Computed properties of MgH4ZnO4 (P2/m)

The starting structure is that of MgH2O2 (P-3m1), with half of the Mg replaced by Zn in one ordered arrangement.

PBE+D3(BJ): plane-wave DFT (VASP), gave the structure
G0W0@PBE: many-body GW (VASP), at the PBE+D3(BJ) geometry
MACE-MPA-0+D3(BJ): machine-learned potential, relaxed for itself

Computing times, on virtual CPUs of a shared server
Method | k-points | One run
PBE+D3(BJ) (VASP) | 6×8×5 | not given
r2SCAN+D3(BJ) (VASP) | 6×8×5 | not given
HSE06@PBE (GPAW) | 3×5×3 | 2 min on 2 CPUs
G0W0@PBE (VASP) | 3×4×2 | not given
MACE-MPA-0+D3(BJ) | n/a | 1.4 s on 1 CPU
One run is the wall time to compute the 10-atom cell from scratch, at fixed geometry with those k-points, plus any analysis of its bands, orbitals and charges, which differs between methods.

The G0W0@PBE gap is rough, as its k-mesh is coarse.

The crystal is monoclinic (P2/m). Its primitive cell in JSON:
{"lattice_angstrom": [[0.0, -0.0057, 4.5713], [3.1831, 0.0, 0.0], [0.0, 5.5078, 0.0]], "species": ["H", "H", "H", "H", "O", "O", "O", "O", "Mg", "Zn"], "fractional": [[0.5576, 0.0, 0.3367], [0.4397, 0.5, 0.1698], [0.5603, 0.5, 0.8302], [0.4424, 0.0, 0.6633], [0.7702, 0.0, 0.3277], [0.2272, 0.5, 0.1612], [0.7728, 0.5, 0.8388], [0.2298, 0.0, 0.6723], [0.0, 0.0, 0.0], [0.0, 0.5, 0.5]]}

Property | Method and value
Band gap (eV) | PBE+D3(BJ) gives 3.11, G0W0@PBE gives 5.60
Formation energy (eV/atom) | PBE+D3(BJ) gives −1.489, MACE-MPA-0+D3(BJ) gives −1.634
Volume per atom (Å³) | PBE+D3(BJ) gives 8.01, MACE-MPA-0+D3(BJ) gives 8.10
Mean static permittivity | PBE+D3(BJ) gives 8.4

In PBE+D3(BJ) the gap is indirect; the valence edge is mainly O p.

At 0 K, PBE+D3(BJ) finds no imaginary vibration at the zone centre, though MACE-MPA-0+D3(BJ) finds it unstable, with imaginary vibration in a supercell of 40 atoms (down to 167i cm⁻¹).